Monoclinic Y3LuO3S3 from first principles

This crystal was built from Y4O3S3 (Pm; itself made from La2O3 by substitution) by replacing 25% of the Y by Lu in an ordered pattern.

How was it computed?
The geometry is from PBEsol (VASP, 520 eV cutoff) under symmetry constraints. Single-point runs followed with r2SCAN (VASP). Values from the machine-learned potential MACE-MPA-0 follow a separate relaxation.

Computing times, on virtual CPUs of a shared server
Method | k-points | One run
PBEsol (VASP) | 4×7×3 | 4.4 min on 1 CPU
r2SCAN (VASP) | 4×7×3 | 8.7 min on 1 CPU
MACE-MPA-0 | n/a | under 1 s on 1 CPU
One run is the wall time to compute the 10-atom cell from scratch, at fixed geometry with those k-points, plus any analysis of its bands, orbitals and charges, which differs between methods.

The formation energy's elemental references include the S8 molecule.

Where are the atoms?
The crystal is monoclinic, Pm (No. 6), with a = 6.348 Å, b = 3.726 Å, c = 7.706 Å, β = 94.7°. Its sites are O 1a (0.061, 0, 0.930), 1a (0.615, 0, 0.680), 1b (0.374, 1/2, 0.848); S 1b (0.774, 1/2, 0.161), 1a (0.310, 0, 0.319), 1b (0.976, 1/2, 0.563); Lu 1b (0.187, 1/2, 0.075); Y 1a (0.724, 0, 0.401), 1a (0.261, 0, 0.704), 1b (0.719, 1/2, 0.820).

What does the calculation predict?
Property | Method and value
Band gap (eV) | PBEsol gives 1.97, r2SCAN gives 2.45
Formation energy (eV/atom) | PBEsol gives −2.843, MACE-MPA-0 gives −2.848
Volume per atom (Å³) | PBEsol gives 18.16, MACE-MPA-0 gives 19.49
Bulk modulus (GPa) | MACE-MPA-0 gives 60
Harmonic-mean electron mass (m_e) | PBEsol gives 0.839

In PBEsol the gap is nearly direct; the valence edge is mainly S p; the conduction edge is mainly Y d.

What is known of its stability?
At 0 K, MACE-MPA-0 finds no imaginary vibration in a supercell of 40 atoms. Its PBEsol energy of mixing from Y4O3S3 and Lu4O3S3 in the Pm structure is +7 meV/atom.